Relaxed structures: TaNb2N3

In TaNb2N3, every Ta atom was replaced by Ti, V or Mo. Each began in the structure of TaNb2N3, and the atoms and the lattice relaxed within its symmetry.

TiNb2N3 (P-6m2), relaxed in PBE (Quantum ESPRESSO):
{"group": "P-6m2", "cell": {"a": 2.944, "c": 8.449}, "sites": [["N", "1c", "1/3", "2/3", 0], ["N", "2h", "1/3", "2/3", 0.3373], ["Nb", "2i", "2/3", "1/3", 0.1709], ["Ti", "1f", "2/3", "1/3", 0.5]]}

VNb2N3 (P-6m2), relaxed in r2SCAN (our DFT code):
{"group": "P-6m2", "cell": {"a": 2.891, "c": 8.392}, "sites": [["N", "1c", "1/3", "2/3", 0], ["N", "2h", "1/3", "2/3", 0.3459], ["Nb", "2i", "2/3", "1/3", 0.1729], ["V", "1f", "2/3", "1/3", 0.5]]}

MoNb2N3 (P-6m2), relaxed in PBE (Quantum ESPRESSO):
{"group": "P-6m2", "cell": {"a": 2.937, "c": 8.57}, "sites": [["Mo", "1f", "2/3", "1/3", 0.5], ["N", "1c", "1/3", "2/3", 0], ["N", "2h", "1/3", "2/3", 0.3375], ["Nb", "2i", "2/3", "1/3", 0.1686]]}

VNb2N3 (P-6m2), held on the lattice of TaNb2N3, relaxed in PBEsol (our DFT code):
{"group": "P-6m2", "cell": {"a": 2.931, "c": 8.587}, "sites": [["N", "1c", "1/3", "2/3", 0], ["N", "2h", "1/3", "2/3", 0.345], ["Nb", "2i", "2/3", "1/3", 0.1726], ["V", "1f", "2/3", "1/3", 0.5]]}

VNb2N3 (P-6m2), held on the lattice of TaNb2N3, relaxed in PBE (Quantum ESPRESSO):
{"group": "P-6m2", "cell": {"a": 2.956, "c": 8.662}, "sites": [["N", "1c", "1/3", "2/3", 0], ["N", "2h", "1/3", "2/3", 0.3443], ["Nb", "2i", "2/3", "1/3", 0.1725], ["V", "1f", "2/3", "1/3", 0.5]]}

VNb2N3 (P-6m2), held on the lattice of TaNb2N3, relaxed in r2SCAN (our DFT code):
{"group": "P-6m2", "cell": {"a": 2.947, "c": 8.64}, "sites": [["N", "1c", "1/3", "2/3", 0], ["N", "2h", "1/3", "2/3", 0.345], ["Nb", "2i", "2/3", "1/3", 0.1727], ["V", "1f", "2/3", "1/3", 0.5]]}
